Relaxed structures: Ca2Ni6P5

The amount of As in Ca2Ni6P5 was varied, by putting it in place of one P atom (site 1 of 3) in cells of 26 and 13 atoms. In each cell the atoms and the lattice relaxed.

As substituting for P (site 1 of 3) in Ca2Ni6P5 (I4/mmm), 10% As, relaxed in PBEsol (VASP):
26
Lattice="-3.8432 3.8432 0 -3.8433 -3.8433 0 1.9217 1.9217 11.8678" pbc="T T T"
P -1.922 -1.922 0.019
P -1.922 1.922 0.015
Ni -3.846 -1.923 1.273
Ni -5.766 -0.002 1.273
Ni -1.921 0.002 1.273
Ni -3.841 1.923 1.273
P -3.843 0 2.42
P 0 0 2.425
Ca -1.922 -1.922 3.571
Ca -1.922 1.922 3.598
P -3.843 0 4.72
P 0 0 4.722
Ni -3.777 -1.921 5.88
Ni -1.923 -0.067 5.88
Ni -5.764 0.066 5.88
Ni -3.91 1.921 5.88
P -1.922 -1.922 7.13
As -1.922 1.922 7.127
Ca -3.843 0 8.282
Ca 0 0 8.281
P -1.922 -1.922 9.44
P -1.922 1.922 9.545
Ni -1.921 -0.018 10.627
Ni -3.861 1.922 10.627
Ni 0.018 1.921 10.627
Ni -1.922 3.861 10.627

As substituting for P (site 1 of 3) in Ca2Ni6P5 (I4/mmm), 20% As, relaxed in PBEsol (VASP):
13
Lattice="0 -3.8499 0 -3.8499 0 0 1.9249 -1.9249 -12.001" pbc="T T T"
P 0 -3.85 -11.964
Ni -1.925 -3.85 -10.709
Ni 0 -1.925 -10.709
P -1.925 -1.925 -9.563
Ca 0 -3.85 -8.403
P -1.925 -1.925 -7.26
Ni -1.925 -3.85 -6.121
Ni 0 -1.925 -6.121
As 0 -3.85 -4.787
Ca -1.925 -1.925 -3.593
P 0 -3.85 -2.338
Ni -1.925 -3.85 -1.22
Ni 0 -1.925 -1.22
